TiWO5 (Amm2)

The starting structure is that of Ta2O5 (P2/m), with Ta replaced by equal parts of Ti and W in one ordered arrangement.

The geometry is from LDA (VASP, 520 eV cutoff) under symmetry constraints. Values from the machine-learned potential MACE-MPA-0 follow a separate relaxation.

Computing times, on virtual CPUs of a shared server
Method | k-points | One run
LDA (VASP) | 11×11×11 | 2.8 min on 2 CPUs
MACE-MPA-0 | n/a | under 1 s on 1 CPU
One run is the wall time to compute the 7-atom cell from scratch, at fixed geometry with those k-points, plus any analysis of its bands, orbitals and charges, which differs between methods.

A machine-learned potential finds that this structure, once disturbed, distorts and gains at least 13 meV per atom. The density of states is a broadened average over interpolated bands, and can be 20% or more from the value at the Fermi level itself. A review of the runs doubts the band gap and density of states, as the cell's symmetry or starting geometry may have kept it from a lower structure.

The crystal is orthorhombic (Amm2). Its primitive cell in POSCAR format:
TiWO5
1.0
0 0.0001 -3.7797
3.7419 0 0
0 -6.2768 1.8897
O Ti W
5 1 1
Direct
0.6541 0.5 0.8083
0.3513 0.5 0.2027
0.1735 0 0.847
0.8093 0 0.1187
0.5064 0 0.5127
0.3547 0 0.2095
0.6506 0 0.8011

At 0 K, MACE-MPA-0 finds it unstable, with imaginary vibration at the zone centre (down to 364i cm⁻¹).

Method | Formation energy (eV/atom) | Volume per atom (Å³) | Density of states at E_F (states/eV per atom)
LDA | −2.790 | 12.68 | 0.09
MACE-MPA-0 | n/a | 13.57 | n/a

It has no band gap in LDA, and the states at the Fermi level are mainly O p and W d.